Relaxed structures: Cd2SSe

In Cd2SSe, every Cd atom was replaced by Zn, Hg or Pb. Each began in the structure of Cd2SSe, and the atoms and the lattice relaxed within its symmetry.

Hg2SSe (R3m), relaxed in PBE (VASP) (doubtful):
{"group": "R3m", "cell": {"a": 4.337, "c": 21.286}, "sites": [["Hg", "3a", 0, 0, 0.5033], ["Hg", "3a", 0, 0, 0.9963], ["S", "3a", 0, 0, 0.8746], ["Se", "3a", 0, 0, 0.3759]]}

Hg2SSe (R3m), held on the lattice of Cd2SSe, relaxed in PBE (VASP):
{"group": "R3m", "cell": {"a": 4.287, "c": 21.039}, "sites": [["Hg", "3a", 0, 0, 0.0038], ["Hg", "3a", 0, 0, 0.4965], ["S", "3a", 0, 0, 0.1257], ["Se", "3a", 0, 0, 0.624]]}
